Mg4SiGeO8 (Pmc21)

Mg4SiGeO8 was derived from Mg2SiO4 (Pnma) by replacing 50% of the Si by Ge in an ordered pattern.

Structure relaxed by r2SCAN in the program VASP. Also run on that structure: the hybrid HSE06 (VASP). Relaxed separately: PBEsol (VASP).

Computing times, on virtual CPUs of a shared Intel Xeon server
Method | k-points | One run
r2SCAN (VASP) | 2×4×5 | not given
r2SCAN (GPAW) | 2×4×5 | 40 min on 8 CPUs
PBEsol (VASP) | 2×4×5 | not given
mBJ (VASP) | 2×4×5 | not given
OFR2 (VASP) | 2×4×5 | not given
PBE0 (VASP) | 1×2×3 | not given
HSE06 (VASP) | 1×2×3 | not given
One run is the wall time to compute the 28-atom cell from scratch, at fixed geometry with those k-points, plus any analysis of its bands, orbitals and charges, which differs between methods.

{"space_group": "Pmc21 (No. 26)", "abc_angstrom": [5.986, 4.829, 10.224], "angles": [90, 90, 90], "sites": [["O", "2a", 0, 0.4714, 0.0535], ["O", "2b", 0.5, 0.0182, 0.9387], ["O", "2a", 0, 0.0113, 0.4092], ["O", "2b", 0.5, 0.5442, 0.0921], ["O", "4c", 0.2698, 0.016, 0.1658], ["O", "4c", 0.2176, 0.525, 0.338], ["Mg", "4c", 0.2469, 0.2453, 0.4988], ["Mg", "2a", 0, 0.2423, 0.2243], ["Mg", "2b", 0.5, 0.7426, 0.2763], ["Si", "2a", 0, 0.6751, 0.4064], ["Ge", "2b", 0.5, 0.1863, 0.0943]]}

Method | Band gap (eV) | Formation energy (eV/atom) | Volume per atom (Å³) | Harmonic-mean electron mass (m_e)
r2SCAN | 4.83 | −2.859 | 10.56 | 0.433
HSE06 | 5.98 | n/a | n/a | n/a
PBEsol | 3.97 | −2.680 | 10.64 | 0.405

In r2SCAN the gap is direct; the valence edge is mainly O p.

At 0 K, the machine-learned potential SevenNet-0 finds no imaginary vibration in a supercell of 56 atoms. Its r2SCAN energy of mixing from Mg2SiO4 and Mg2GeO4 in the Pnma structure is +4 meV/atom.